Computed properties of W2Ru5Al (Amm2)

W2Ru5Al was built from W2Ru5Co (Amm2; itself made from WRu3 by substitution) by replacing Co by Al.

How was it computed?
The geometry is from r2SCAN (500 eV cutoff) under symmetry constraints. Values from the hybrid HSE06, PBEsol and the machine-learned potential PET-OMat-S follow a separate relaxation.

Computing times, on virtual CPUs of a shared AMD EPYC server
Method | k-points | One run
r2SCAN | 9×8×8 | 1.9 min on 1 CPU
PBEsol | 9×8×8 | 79 s on 1 CPU
r2SCAN+rVV10 | 9×8×8 | 2 min on 2 CPUs
HSE06 | 7×7×7 | 69 s on 6 CPUs
HSE12 | 7×7×7 | 76 s on 6 CPUs
PET-OMat-S | n/a | under 1 s on 1 CPU
One run is the wall time to compute the 8-atom cell from scratch, at fixed geometry with those k-points, plus any analysis of its bands, orbitals and charges, which differs between methods.

HSE06 tends to make a metal's bands too wide and its moments too large, so a GGA is often nearer to measurement. The density of states is a broadened average over interpolated bands, and can be 20% or more from the value at the Fermi level itself.

Where are the atoms?
Orthorhombic, Amm2 (No. 38), with a = 4.384 Å, b = 5.583 Å, c = 9.235 Å
Al 2a (0, 0, 0.150)
Ru 4e (1/2, 0.244, 0.091), 2b (1/2, 0, 0.841), 4d (0, 0.247, 0.410)
W 2a (0, 0, 0.668), 2b (1/2, 0, 0.340)

What does the calculation predict?
Property | Method and value
Volume per atom (Å³) | r2SCAN gives 14.13, HSE06 gives 13.93, PBEsol gives 13.96, PET-OMat-S gives 14.42
Bulk modulus (GPa) | r2SCAN gives 299, PBEsol gives 305, PET-OMat-S gives 265
Density of states at E_F (states/eV per atom) | r2SCAN gives 0.75, HSE06 gives 0.48, PBEsol gives 0.81
Shear modulus (GPa) | r2SCAN gives 99, PBEsol gives 107, PET-OMat-S gives 82
Debye temperature from elasticity (K) | r2SCAN gives 379, PBEsol gives 393, PET-OMat-S gives 347
Highest phonon at Γ (cm⁻¹) | PBEsol gives 353, PET-OMat-S gives 331

It has no band gap in r2SCAN, and the states at the Fermi level are mainly Ru d. It has none in HSE06 or HSE12 either.

What is known of its stability?
At 0 K, PBEsol finds no imaginary vibration at the zone centre.